Relaxed structures: PdF2

Films of PdF2 with (100) faces were cut to different thicknesses. Each has the bulk's composition, and bare surfaces. The in-plane lattice was held at the bulk's, and all atoms relaxed.

The (100) surface of PdF2 (P42/mnm), 4.8 Å film, relaxed in PBEsol (Quantum ESPRESSO):
6
Lattice="4.8276 0 0 0 3.4652 0 0 0 17.2765" pbc="T T F"
F 1.601 0 6.495
Pd 2.387 1.733 7.345
F 3.253 0 8.237
F 0.839 1.733 9.039
Pd 4.801 0 9.932
F 4.015 1.733 10.782

The (100) surface of PdF2 (P42/mnm), 7.2 Å film, relaxed in PBEsol (Quantum ESPRESSO):
9
Lattice="4.8276 0 0 0 3.4652 0 0 0 19.6836" pbc="T T F"
F 1.781 0 6.493
Pd 2.526 1.733 7.361
F 3.4 0 8.306
F 0.903 1.733 8.977
Pd 0 0 9.842
F 3.924 1.733 10.707
F 1.428 0 11.377
Pd 2.301 1.733 12.323
F 3.047 0 13.191

The (100) surface of PdF2 (P42/mnm), 9.6 Å film, relaxed in PBEsol (Quantum ESPRESSO):
12
Lattice="4.8276 0 0 0 3.4652 0 0 0 22.0908" pbc="T T F"
F 1.756 0 6.469
Pd 2.464 1.733 7.355
F 3.328 0 8.319
F 0.801 1.733 8.997
Pd 4.756 0 9.836
F 3.792 1.733 10.757
F 1.378 0 11.334
Pd 2.342 1.733 12.255
F 3.214 0 13.094
F 0.914 1.733 13.772
Pd 0.05 0 14.735
F 4.17 1.733 15.621

The (100) surface of PdF2 (P42/mnm), 12.0 Å film, relaxed in PBEsol (Quantum ESPRESSO):
15
Lattice="4.8276 0 0 0 3.4652 0 0 0 24.4979" pbc="T T F"
F 1.847 0 6.456
Pd 2.555 1.733 7.344
F 3.414 0 8.315
F 0.888 1.733 8.991
Pd 0.019 0 9.832
F 3.892 1.733 10.758
F 1.479 0 11.337
Pd 2.414 1.733 12.249
F 3.349 0 13.161
F 0.935 1.733 13.74
Pd 4.808 0 14.666
F 3.94 1.733 15.507
F 1.413 0 16.183
Pd 2.273 1.733 17.154
F 2.98 0 18.042
